Eu2NiGa10 (I4/mmm)

The starting structure is that of La2NiGa10 (I4/mmm), with La replaced by Eu.

Method
VASP relaxed the atoms and the lattice in PBE+U, with PBE PAW potentials (Ni_pv, Ga_d, Eu), a 520 eV cutoff, Gaussian smearing of 0.1 eV, U = 6 eV on Eu f and 4×4×4 k-points along the computed cell's own vectors. The spins are collinear and spin–orbit coupling is left out, so no moment has an orbital part. An atom's moment is the part within a sphere round it, so the atoms' moments needn't add up to the cell's. In a test, a search of spin orders like the one below ended with antiparallel spins for three in four known antiferromagnets, and with parallel ones for seven in eight ferromagnets.

Computing times, on virtual CPUs of a shared server
Method | k-points | Work | Runs | Total CPU time
PBE+U (VASP) | 4×4×4 | 1 cell of 26 atoms, relaxed | 9 | 56 h
A total includes any relaxation, mostly from another method's geometry, and further runs for band edges, spin states, other properties or references, whose cells and meshes can differ.

The PBE+U formation energy is against the pure elements, each relaxed by the same method, and has no fitted corrections. In a test on known compounds, such values lay typically 0.05 eV per atom from measured enthalpies, and over 0.18 in one case of ten. It doesn't show whether the crystal is stable against other compounds.

Structure
The crystal is tetragonal (I4/mmm). Its 26-atom cell in fractional coordinates:
a, b, c = 6.161, 6.161, 13.85 Å; α, β, γ = 77.15°, 90°, 90°
Ni 0.5 0 0
Ni 0 0.5 0
Ga 0.25 0 0.5
Ga 0.75 0 0.5
Ga 0.25 0.2019 0.0961
Ga 0.75 0.2019 0.0961
Ga 0.75 0.7981 0.9039
Ga 0.25 0.7981 0.9039
Ga 0.5 0.6031 0.7938
Ga 0.5 0.3969 0.2062
Ga 0.5 0.6955 0.609
Ga 0.5 0.3045 0.391
Ga 0.75 0.5 0.5
Ga 0.25 0.5 0.5
Ga 0.75 0.7019 0.0961
Ga 0.25 0.7019 0.0961
Ga 0.25 0.2981 0.9039
Ga 0.75 0.2981 0.9039
Ga 0 0.1031 0.7938
Ga 0 0.8969 0.2062
Ga 0 0.1955 0.609
Ga 0 0.8045 0.391
Eu 0.5 0.8543 0.2914
Eu 0.5 0.1457 0.7086
Eu 0 0.3543 0.2914
Eu 0 0.6457 0.7086

Spin moments in μB, in the same order of atoms:
PBE+U: 0.00 0.00 0.00 0.00 0.00 0.00 0.00 0.00 0.00 0.00 0.00 0.00 0.00 0.00 0.00 0.00 0.00 0.00 0.00 0.00 0.00 0.00 6.73 −6.73 −6.73 6.73

Results
Net spin moment of the 26-atom cell: PBE+U gives 0.00 μB
Formation energy: PBE+U gives −0.401 eV/atom
Volume: PBE+U gives 19.71 Å³ per atom

In PBE+U the state given has antiparallel spins that cancel, and no gap or one of under 0.1 eV. Its spins started with sizes of 7 μB on Eu. The cell was doubled to hold this order. The crystal was first relaxed from a start with the spin of Eu opposed to those of the 3d metals, and two other patterns of signs were then tried at that geometry. The lower lay 2 meV per atom of Eu below the first state, so it was relaxed in its turn and is the one given. The first had parallel spins, with a net moment of 28.17 μB for this cell. So small a difference leaves the true order open. The relaxation kept the symmetry of the atoms and their starting spins. Any distortions of under 0.02 Å were then averaged out.